Computed properties of AgCuBi2 (Immm)

This crystal was modelled from AgInSn2 (C2/m; itself made from In by substitution) by replacing Sn by Bi, then replacing In by Cu.

Method
PBE: plane-wave DFT (VASP), gave the structure
MACE-MPA-0: machine-learned potential, relaxed for itself

Computing times, on virtual CPUs of a shared server
Method | k-points | One run
PBE (VASP) | 10×10×10 | 4.5 min on 1 CPU
SCAN (VASP) | 10×10×10 | 14 min on 2 CPUs
MACE-MPA-0 | n/a | under 1 s on 1 CPU
One run is the wall time to compute the 4-atom cell from scratch, at fixed geometry with those k-points, plus any analysis of its bands, orbitals and charges, which differs between methods.

The cell's proportions changed by 66% as it relaxed. The density of states is a broadened average over interpolated bands, and can be 20% or more from the value at the Fermi level itself. The Fermi velocity is from interpolated bands, which at times puts it 10 to 20% too low.

Structure
The crystal is orthorhombic (Immm). Its primitive cell in fractional coordinates:
a, b, c = 7.3, 7.3, 3.414 Å; α, β, γ = 103.52°, 103.52°, 34.26°
Ag 0.5 0.5 0
Cu 0 0 0.5
Bi 0.8374 0.8374 0.8374
Bi 0.1626 0.1626 0.1626

Properties
Property | Method and value
Formation energy (eV/atom) | PBE gives 0.158, MACE-MPA-0 gives 0.153
Volume per atom (Å³) | PBE gives 24.82, MACE-MPA-0 gives 24.50
Density of states at E_F (states/eV per atom) | PBE gives 0.43
Mean Fermi velocity (10⁵ m/s) | PBE gives 8.1

It has no band gap in PBE.

Stability
At 0 K, MACE-MPA-0 finds a vibration that is very soft or unstable. In PBE it is unstable against its elements.